Relaxed structures: AgNCO

Biaxial strain was applied to AgNCO in the (010) plane. Positive strain is tensile. The atoms and the rest of the lattice relaxed, so that the only stress is the imposed one.

AgNCO (Cmcm), relaxed in r2SCAN+D3(BJ) (our DFT code):
{"group": "Cmcm", "cell": {"a": 3.678, "b": 10.939, "c": 5.831}, "sites": [["Ag", "4a", 0, 0, 0], ["C", "4c", 0, 0.1446, 0.75], ["N", "4c", 0, 0.2521, 0.75], ["O", "4c", 0, 0.3645, 0.75]]}

AgNCO (Cmcm), relaxed in r2SCAN+D4 (our DFT code):
{"group": "Cmcm", "cell": {"a": 3.732, "b": 10.873, "c": 5.82}, "sites": [["Ag", "4a", 0, 0, 0], ["C", "4c", 0, 0.1458, 0.75], ["N", "4c", 0, 0.254, 0.75], ["O", "4c", 0, 0.3671, 0.75]]}

AgNCO (Cmcm), -0.8% biaxial strain in the (010) plane, relaxed in r2SCAN+D3(BJ) (our DFT code):
{"group": "Cmcm", "cell": {"a": 3.663, "b": 10.991, "c": 5.779}, "sites": [["Ag", "4a", 0, 0, 0], ["C", "4c", 0, 0.145, 0.25], ["N", "4c", 0, 0.2519, 0.25], ["O", "4c", 0, 0.3638, 0.25]]}

AgNCO (Cmcm), -0.8% biaxial strain in the (010) plane, relaxed in rVV10 (our DFT code):
{"group": "Cmcm", "cell": {"a": 3.696, "b": 11.108, "c": 5.904}, "sites": [["Ag", "4a", 0, 0, 0], ["C", "4c", 0, 0.1431, 0.75], ["N", "4c", 0, 0.2498, 0.75], ["O", "4c", 0, 0.362, 0.75]]}

AgNCO (Cmcm), -0.8% biaxial strain in the (010) plane, relaxed in LDA (VASP) (doubtful: it relaxed to a cell whose proportions differ from the given one's by over 8%):
{"group": "Cmcm", "cell": {"a": 3.857, "b": 10.624, "c": 5.485}, "sites": [["Ag", "4a", 0, 0, 0], ["C", "4c", 0, 0.1492, 0.25], ["N", "4c", 0, 0.2603, 0.25], ["O", "4c", 0, 0.3761, 0.25]]}

AgNCO (Cmcm), -0.8% biaxial strain in the (010) plane, relaxed in r2SCAN+D4 (our DFT code):
{"group": "Cmcm", "cell": {"a": 3.719, "b": 10.921, "c": 5.766}, "sites": [["Ag", "4a", 0, 0, 0], ["C", "4c", 0, 0.1464, 0.25], ["N", "4c", 0, 0.254, 0.25], ["O", "4c", 0, 0.3667, 0.25]]}

AgNCO (Cmcm), -0.8% biaxial strain in the (010) plane, relaxed in HSE06+D3 (VASP) (doubtful: it relaxed to a cell whose proportions differ from the given one's by over 8%):
{"group": "Cmcm", "cell": {"a": 3.986, "b": 10.866, "c": 5.81}, "sites": [["Ag", "4a", 0, 0, 0], ["C", "4c", 0, 0.1466, 0.75], ["N", "4c", 0, 0.2542, 0.75], ["O", "4c", 0, 0.3675, 0.75]]}

AgNCO (Cmcm), +0.8% biaxial strain in the (010) plane, relaxed in r2SCAN+D3(BJ) (our DFT code):
{"group": "Cmcm", "cell": {"a": 3.722, "b": 10.865, "c": 5.872}, "sites": [["Ag", "4a", 0, 0, 0], ["C", "4c", 0, 0.1448, 0.75], ["N", "4c", 0, 0.253, 0.75], ["O", "4c", 0, 0.3662, 0.75]]}

AgNCO (Cmcm), +0.8% biaxial strain in the (010) plane, relaxed in rVV10 (our DFT code):
{"group": "Cmcm", "cell": {"a": 3.756, "b": 10.978, "c": 6.0}, "sites": [["Ag", "4a", 0, 0, 0], ["C", "4c", 0, 0.1428, 0.75], ["N", "4c", 0, 0.2509, 0.75], ["O", "4c", 0, 0.3644, 0.75]]}

AgNCO (Cmcm), +0.8% biaxial strain in the (010) plane, relaxed in LDA (VASP) (doubtful: it relaxed to a cell whose proportions differ from the given one's by over 8%):
{"group": "Cmcm", "cell": {"a": 3.919, "b": 10.504, "c": 5.573}, "sites": [["Ag", "4a", 0, 0, 0], ["C", "4c", 0, 0.1489, 0.25], ["N", "4c", 0, 0.2614, 0.25], ["O", "4c", 0, 0.3784, 0.25]]}

AgNCO (Cmcm), +0.8% biaxial strain in the (010) plane, relaxed in r2SCAN+D4 (our DFT code):
{"group": "Cmcm", "cell": {"a": 3.779, "b": 10.799, "c": 5.859}, "sites": [["Ag", "4a", 0, 0, 0], ["C", "4c", 0, 0.1461, 0.75], ["N", "4c", 0, 0.255, 0.75], ["O", "4c", 0, 0.3689, 0.75]]}

AgNCO (Cmcm), +0.8% biaxial strain in the (010) plane, relaxed in HSE06+D3 (VASP) (doubtful: it relaxed to a cell whose proportions differ from the given one's by over 8%):
{"group": "Cmcm", "cell": {"a": 4.051, "b": 10.764, "c": 5.904}, "sites": [["Ag", "4a", 0, 0, 0], ["C", "4c", 0, 0.1459, 0.75], ["N", "4c", 0, 0.2546, 0.75], ["O", "4c", 0, 0.369, 0.75]]}

AgNCO (Cmcm), +1.6% biaxial strain in the (010) plane, relaxed in r2SCAN+D3(BJ) (our DFT code):
{"group": "Cmcm", "cell": {"a": 3.751, "b": 10.803, "c": 5.918}, "sites": [["Ag", "4a", 0, 0, 0], ["C", "4c", 0, 0.1447, 0.75], ["N", "4c", 0, 0.2535, 0.75], ["O", "4c", 0, 0.3674, 0.75]]}

AgNCO (Cmcm), +1.6% biaxial strain in the (010) plane, relaxed in rVV10 (our DFT code):
{"group": "Cmcm", "cell": {"a": 3.785, "b": 10.913, "c": 6.047}, "sites": [["Ag", "4a", 0, 0, 0], ["C", "4c", 0, 0.1427, 0.75], ["N", "4c", 0, 0.2514, 0.75], ["O", "4c", 0, 0.3656, 0.75]]}

AgNCO (Cmcm), +1.6% biaxial strain in the (010) plane, relaxed in LDA (VASP) (doubtful: it relaxed to a cell whose proportions differ from the given one's by over 8%):
{"group": "Cmcm", "cell": {"a": 3.95, "b": 10.445, "c": 5.618}, "sites": [["Ag", "4a", 0, 0, 0], ["C", "4c", 0, 0.1487, 0.75], ["N", "4c", 0, 0.2618, 0.75], ["O", "4c", 0, 0.3795, 0.75]]}

AgNCO (Cmcm), +1.6% biaxial strain in the (010) plane, relaxed in r2SCAN+D4 (our DFT code):
{"group": "Cmcm", "cell": {"a": 3.809, "b": 10.74, "c": 5.905}, "sites": [["Ag", "4a", 0, 0, 0], ["C", "4c", 0, 0.1459, 0.75], ["N", "4c", 0, 0.2554, 0.75], ["O", "4c", 0, 0.37, 0.75]]}

AgNCO (Cmcm), +1.6% biaxial strain in the (010) plane, relaxed in HSE06+D3 (VASP) (doubtful: it relaxed to a cell whose proportions differ from the given one's by over 8%):
{"group": "Cmcm", "cell": {"a": 4.083, "b": 10.715, "c": 5.951}, "sites": [["Ag", "4a", 0, 0, 0], ["C", "4c", 0, 0.1455, 0.75], ["N", "4c", 0, 0.2548, 0.75], ["O", "4c", 0, 0.3696, 0.75]]}

AgNCO (Cmcm), +1.6% biaxial strain in the (010) plane, other dimensions held, relaxed in r2SCAN+D3(BJ) (our DFT code):
{"group": "Cmcm", "cell": {"a": 3.751, "b": 10.928, "c": 5.918}, "sites": [["Ag", "4a", 0, 0, 0], ["C", "4c", 0, 0.143, 0.75], ["N", "4c", 0, 0.2507, 0.75], ["O", "4c", 0, 0.3631, 0.75]]}

AgNCO (Cmcm), +1.6% biaxial strain in the (010) plane, other dimensions held, relaxed in rVV10 (our DFT code):
{"group": "Cmcm", "cell": {"a": 3.785, "b": 11.043, "c": 6.047}, "sites": [["Ag", "4a", 0, 0, 0], ["C", "4c", 0, 0.1409, 0.75], ["N", "4c", 0, 0.2484, 0.75], ["O", "4c", 0, 0.3611, 0.75]]}

AgNCO (Cmcm), +1.6% biaxial strain in the (010) plane, other dimensions held, relaxed in LDA (VASP) (doubtful: it relaxed to a cell whose proportions differ from the given one's by over 8%):
{"group": "Cmcm", "cell": {"a": 3.95, "b": 10.563, "c": 5.618}, "sites": [["Ag", "4a", 0, 0, 0], ["C", "4c", 0, 0.1472, 0.25], ["N", "4c", 0, 0.2591, 0.25], ["O", "4c", 0, 0.3754, 0.25]]}

AgNCO (Cmcm), +1.6% biaxial strain in the (010) plane, other dimensions held, relaxed in r2SCAN+D4 (our DFT code):
{"group": "Cmcm", "cell": {"a": 3.809, "b": 10.859, "c": 5.905}, "sites": [["Ag", "4a", 0, 0, 0], ["C", "4c", 0, 0.1443, 0.75], ["N", "4c", 0, 0.2526, 0.75], ["O", "4c", 0, 0.3658, 0.75]]}

AgNCO (Cmcm), +1.6% biaxial strain in the (010) plane, other dimensions held, relaxed in HSE06+D3 (VASP) (doubtful: it relaxed to a cell whose proportions differ from the given one's by over 8%):
{"group": "Cmcm", "cell": {"a": 4.083, "b": 10.816, "c": 5.951}, "sites": [["Ag", "4a", 0, 0, 0], ["C", "4c", 0, 0.1441, 0.75], ["N", "4c", 0, 0.2524, 0.75], ["O", "4c", 0, 0.366, 0.75]]}
